Relaxed structures: CdZnTe2

One point defect at a time was put into CdZnTe2: Te-on-Zn antisite; Zn-on-Cd antisite; Zn interstitial. The perfect cell has 36 atoms. Its lattice was held, and the atoms relaxed.

CdZnTe2 (P3m1), relaxed in HSE06:
{"group": "P3m1", "cell": {"a": 4.478, "c": 7.4}, "sites": [["Cd", "1b", "1/3", "2/3", 0.4953], ["Te", "1a", 0, 0, 0.641], ["Te", "1b", "1/3", "2/3", 0.1126], ["Zn", "1a", 0, 0, 0.0012]]}

A neutral Te-on-Zn antisite in CdZnTe2 (P3m1), 36-atom cell, relaxed in HSE06:
{"group": "R3m", "cell": {"a": 13.435, "c": 22.201}, "sites": [["Cd", "9b", 0.1064, 0.2128, 0.2848], ["Cd", "9b", 0.1064, 0.5532, 0.6061], ["Cd", "9b", 0.109, 0.5545, 0.2805], ["Te", "3a", 0, 0, 0.0716], ["Te", "3a", 0, 0, 0.2342], ["Te", "3a", 0, 0, 0.5684], ["Te", "3a", 0, 0, 0.8968], ["Te", "9b", 0.0817, 0.5409, 0.7337], ["Te", "9b", 0.1106, 0.5553, 0.4081], ["Te", "9b", 0.111, 0.222, 0.4112], ["Te", "18c", 0, 0.3388, 0.899], ["Zn", "3a", 0, 0, 0.449], ["Zn", "3a", 0, 0, 0.778], ["Zn", "18c", 0.006, 0.3361, 0.4474]]}

A neutral Te-on-Zn antisite in CdZnTe2 (P3m1), 36-atom cell, relaxed in PBEsol:
{"group": "R3m", "cell": {"a": 13.26, "c": 21.958}, "sites": [["Cd", "9b", 0.1048, 0.2095, 0.2856], ["Cd", "9b", 0.1061, 0.5531, 0.6058], ["Cd", "9b", 0.1082, 0.5541, 0.2811], ["Te", "3a", 0, 0, 0.0697], ["Te", "3a", 0, 0, 0.2294], ["Te", "3a", 0, 0, 0.569], ["Te", "3a", 0, 0, 0.8964], ["Te", "9b", 0.0783, 0.5391, 0.7332], ["Te", "9b", 0.1106, 0.5553, 0.4085], ["Te", "9b", 0.1107, 0.2214, 0.4118], ["Te", "18c", 0.0004, 0.3403, 0.899], ["Zn", "3a", 0, 0, 0.45], ["Zn", "3a", 0, 0, 0.7778], ["Zn", "18c", 0.0058, 0.3362, 0.4476]]}

A neutral Te-on-Zn antisite in CdZnTe2 (P3m1), 36-atom cell, relaxed in r2SCAN:
{"group": "R3m", "cell": {"a": 13.382, "c": 22.181}, "sites": [["Cd", "9b", 0.106, 0.212, 0.2855], ["Cd", "9b", 0.1069, 0.5534, 0.6061], ["Cd", "9b", 0.1084, 0.5542, 0.2807], ["Te", "3a", 0, 0, 0.0708], ["Te", "3a", 0, 0, 0.2331], ["Te", "3a", 0, 0, 0.5683], ["Te", "3a", 0, 0, 0.8954], ["Te", "9b", 0.0791, 0.5396, 0.7336], ["Te", "9b", 0.1103, 0.5551, 0.4082], ["Te", "9b", 0.111, 0.222, 0.4118], ["Te", "18c", 0.0003, 0.3393, 0.8986], ["Zn", "3a", 0, 0, 0.4496], ["Zn", "3a", 0, 0, 0.7773], ["Zn", "18c", 0.006, 0.3361, 0.4476]]}

A neutral Zn-on-Cd antisite in CdZnTe2 (P3m1), 36-atom cell, relaxed in HSE06:
{"group": "R3m", "cell": {"a": 13.435, "c": 22.201}, "sites": [["Cd", "3a", 0, 0, 0.0571], ["Cd", "3a", 0, 0, 0.724], ["Cd", "18c", 0.0005, 0.3322, 0.3903], ["Te", "3a", 0, 0, 0.1848], ["Te", "3a", 0, 0, 0.5112], ["Te", "3a", 0, 0, 0.8515], ["Te", "9b", 0.2124, 0.1062, 0.3447], ["Te", "9b", 0.2214, 0.1107, 0.674], ["Te", "9b", 0.222, 0.444, 0.6756], ["Te", "18c", 0.0008, 0.3335, 0.8517], ["Zn", "3a", 0, 0, 0.389], ["Zn", "9b", 0.2204, 0.1102, 0.5534], ["Zn", "9b", 0.2207, 0.1103, 0.2238], ["Zn", "9b", 0.2221, 0.4443, 0.5554]]}

A neutral Zn-on-Cd antisite in CdZnTe2 (P3m1), 36-atom cell, relaxed in PBEsol:
{"group": "R3m", "cell": {"a": 13.26, "c": 21.958}, "sites": [["Cd", "3a", 0, 0, 0.0575], ["Cd", "3a", 0, 0, 0.7244], ["Cd", "18c", 0.0006, 0.3323, 0.3906], ["Te", "3a", 0, 0, 0.1851], ["Te", "3a", 0, 0, 0.511], ["Te", "3a", 0, 0, 0.8518], ["Te", "9b", 0.2121, 0.1061, 0.3445], ["Te", "9b", 0.2213, 0.1106, 0.6735], ["Te", "9b", 0.222, 0.444, 0.6752], ["Te", "18c", 0.0009, 0.3336, 0.8519], ["Zn", "3a", 0, 0, 0.3891], ["Zn", "9b", 0.2202, 0.1101, 0.5531], ["Zn", "9b", 0.2207, 0.1104, 0.2239], ["Zn", "9b", 0.2221, 0.4443, 0.5552]]}

A neutral Zn-on-Cd antisite in CdZnTe2 (P3m1), 36-atom cell, relaxed in r2SCAN:
{"group": "R3m", "cell": {"a": 13.382, "c": 22.181}, "sites": [["Cd", "3a", 0, 0, 0.0575], ["Cd", "3a", 0, 0, 0.7243], ["Cd", "18c", 0.0007, 0.3323, 0.3906], ["Te", "3a", 0, 0, 0.1851], ["Te", "3a", 0, 0, 0.5108], ["Te", "3a", 0, 0, 0.8518], ["Te", "9b", 0.2119, 0.106, 0.3445], ["Te", "9b", 0.2212, 0.1106, 0.6733], ["Te", "9b", 0.222, 0.444, 0.6751], ["Te", "18c", 0.0009, 0.3335, 0.8519], ["Zn", "3a", 0, 0, 0.3888], ["Zn", "9b", 0.2202, 0.1101, 0.5532], ["Zn", "9b", 0.2206, 0.1103, 0.2241], ["Zn", "9b", 0.2221, 0.4443, 0.5554]]}

A neutral Zn interstitial in CdZnTe2 (P3m1), 36-atom cell, relaxed in HSE06:
{"group": "R3m", "cell": {"a": 13.435, "c": 22.201}, "sites": [["Cd", "9b", 0.2205, 0.1102, 0.501], ["Cd", "9b", 0.2208, 0.4415, 0.8345], ["Cd", "9b", 0.2222, 0.1111, 0.8355], ["Te", "9b", 0.1097, 0.5548, 0.7871], ["Te", "9b", 0.1103, 0.2205, 0.7859], ["Te", "9b", 0.1103, 0.5552, 0.1191], ["Te", "9b", 0.2187, 0.4375, 0.9638], ["Te", "9b", 0.2217, 0.1108, 0.6285], ["Te", "9b", 0.2222, 0.4444, 0.6295], ["Zn", "3a", 0, 0, 0.2288], ["Zn", "9b", 0.1091, 0.2181, 0.0012], ["Zn", "9b", 0.1104, 0.5552, 0.9991], ["Zn", "9b", 0.1109, 0.2219, 0.6659]]}

A neutral Zn interstitial in CdZnTe2 (P3m1), 36-atom cell, relaxed in PBEsol:
{"group": "R3m", "cell": {"a": 13.26, "c": 21.958}, "sites": [["Cd", "9b", 0.2199, 0.1099, 0.5015], ["Cd", "9b", 0.2211, 0.4422, 0.8351], ["Cd", "9b", 0.2222, 0.4444, 0.5025], ["Te", "9b", 0.1095, 0.5548, 0.7868], ["Te", "9b", 0.1102, 0.5551, 0.1185], ["Te", "9b", 0.1104, 0.2209, 0.7858], ["Te", "9b", 0.2191, 0.4381, 0.9639], ["Te", "9b", 0.2217, 0.1109, 0.6288], ["Te", "9b", 0.2221, 0.4442, 0.6297], ["Zn", "3a", 0, 0, 0.2288], ["Zn", "9b", 0.1089, 0.2178, 0.0008], ["Zn", "9b", 0.1108, 0.5554, 0.9985], ["Zn", "9b", 0.1109, 0.2217, 0.6659]]}

A neutral Zn interstitial in CdZnTe2 (P3m1), 36-atom cell, relaxed in r2SCAN:
{"group": "R3m", "cell": {"a": 13.382, "c": 22.181}, "sites": [["Cd", "9b", 0.22, 0.11, 0.5017], ["Cd", "9b", 0.2218, 0.1109, 0.8355], ["Cd", "9b", 0.2222, 0.4443, 0.8348], ["Te", "9b", 0.1085, 0.5542, 0.7859], ["Te", "9b", 0.1103, 0.5552, 0.1187], ["Te", "9b", 0.1109, 0.2219, 0.7858], ["Te", "9b", 0.2191, 0.4382, 0.9638], ["Te", "9b", 0.2216, 0.1108, 0.629], ["Te", "9b", 0.2221, 0.4443, 0.6295], ["Zn", "3a", 0, 0, 0.2292], ["Zn", "9b", 0.1091, 0.2183, 0.0006], ["Zn", "9b", 0.1103, 0.5552, 0.9993], ["Zn", "9b", 0.111, 0.222, 0.6664]]}
